Relaxed structures: NaYBi

Films of NaYBi with (100) faces were cut to different thicknesses. Each has the bulk's composition, and bare surfaces. Indices refer to the conventional cell of the ordered crystal (I4/mmm). The in-plane lattice was held at the bulk's, and all atoms relaxed.

The (100) surface of NaYBi (I4/mmm), 4.8 Å film, relaxed in PBEsol (VASP):
12
Lattice="16.6506 0 0 0 4.7766 0 0 0 15.3878" pbc="T T F"
Y 8.325 0 6.436
Y 0 0 6.53
Bi 6.23 2.388 6.73
Bi 10.421 2.388 6.73
Na 3.065 2.388 6.777
Na 13.586 2.388 6.777
Na 5.261 0 8.611
Na 11.39 0 8.611
Bi 2.096 0 8.657
Bi 14.555 0 8.657
Y 8.325 2.388 8.857
Y 0 2.388 8.952

The (100) surface of NaYBi (I4/mmm), 7.2 Å film, relaxed in PBEsol (VASP):
18
Lattice="16.6506 0 0 0 4.7766 0 0 0 17.7755" pbc="T T F"
Y 8.325 0 6.142
Bi 6.299 2.388 6.524
Bi 10.351 2.388 6.524
Y 0 0 6.698
Na 3.226 2.388 6.859
Na 13.425 2.388 6.859
Bi 2.164 0 8.888
Na 5.557 0 8.888
Na 11.094 0 8.888
Bi 14.486 0 8.888
Y 0 2.388 8.888
Y 8.325 2.388 8.888
Na 3.226 2.388 10.917
Na 13.425 2.388 10.917
Y 0 0 11.078
Bi 6.299 2.388 11.252
Bi 10.351 2.388 11.252
Y 8.325 0 11.634

The (100) surface of NaYBi (I4/mmm), 9.6 Å film, relaxed in PBEsol (VASP):
24
Lattice="16.6506 0 0 0 4.7766 0 0 0 20.1633" pbc="T T F"
Y 8.325 0 6.299
Y 0 0 6.637
Bi 6.259 2.388 6.555
Bi 10.391 2.388 6.555
Na 3.203 2.388 6.927
Na 13.448 2.388 6.927
Bi 2.149 0 8.832
Na 5.453 0 8.769
Na 11.198 0 8.769
Bi 14.502 0 8.832
Y 0 2.388 8.859
Y 8.325 2.388 8.851
Y 0 0 11.312
Y 8.325 0 11.304
Bi 6.176 2.388 11.331
Bi 10.474 2.388 11.331
Na 2.872 2.388 11.394
Na 13.778 2.388 11.394
Na 5.123 0 13.237
Na 11.528 0 13.237
Y 8.325 2.388 13.526
Bi 2.066 0 13.608
Bi 14.585 0 13.608
Y 0 2.388 13.864
